CuZn2AlTe4 (Ama2)

CuZn2AlTe4 was derived from CuZn2AlTe4 (I-42m) by rearranging the Al and Zn atoms into a pattern of space group Ama2.

We optimised the atoms and lattice with plane-wave HSE06 in VASP, keeping the symmetry. For comparison we relaxed it with r2SCAN (VASP) and the machine-learned potential SevenNet-0.

Computing times, on virtual CPUs of a shared Intel Xeon server
Method | k-points | One run
HSE06 (VASP) | 2×2×2 | not given
r2SCAN (VASP) | 4×4×3 | not given
TASK (GPAW) | 4×4×3 | 23 min on 2 CPUs
r2SCAN0 (VASP) | 2×2×2 | not given
SevenNet-0 | n/a | under 1 s on 1 CPU
One run is the wall time to compute the 16-atom cell from scratch, at fixed geometry with those k-points, plus any analysis of its bands, orbitals and charges, which differs between methods. Semilocal runs correct the energies, forces and stresses of HSE06 (VASP) for a coarse k-mesh, and a single run's time leaves them out.

Spin-orbit coupling is left out of the properties listed below, though the crystal holds Te. The HSE06 k-mesh is coarse, which can put its gap about 0.05 eV off.

The crystal is orthorhombic, Ama2 (No. 40), with a = 8.610 Å, b = 8.606 Å, c = 12.228 Å. Its sites are Zn 4b (1/4, 0.262, 0.2496), 4a (0, 0, 0.9942); Cu 4b (1/4, 0.246, 0.7498); Al 4a (0, 0, 0.5056); Te 8c (0.504, 0.248, 0.1268), 4b (3/4, 0.002, 0.3735), 4b (1/4, 0.006, 0.8738).

At 0 K, SevenNet-0 finds no imaginary vibration at the zone centre. In HSE06 another ordering, of space group Fmm2, lies 16 meV/atom lower.

Property | Method and value
Band gap (eV) | HSE06 gives 1.49, r2SCAN gives 1.06
Formation energy (eV/atom) | HSE06 gives −0.547, r2SCAN gives −0.485, SevenNet-0 gives −0.428
Volume per atom (Å³) | HSE06 gives 28.31, r2SCAN gives 28.02, SevenNet-0 gives 28.78
Bulk modulus (GPa) | SevenNet-0 gives 47

In HSE06 the gap is direct in this ordered cell; the valence edge is mainly Te p; the conduction edge is mainly Al s and Te s. r2SCAN0 typically makes a semiconductor's gap 0.7 eV too wide. The hybrid r2SCAN0 in the program VASP disagrees on the band gap, giving 2.39 eV. Local-orbital PBEsol in the program GPAW disagrees on the band gap, giving 0.57 eV.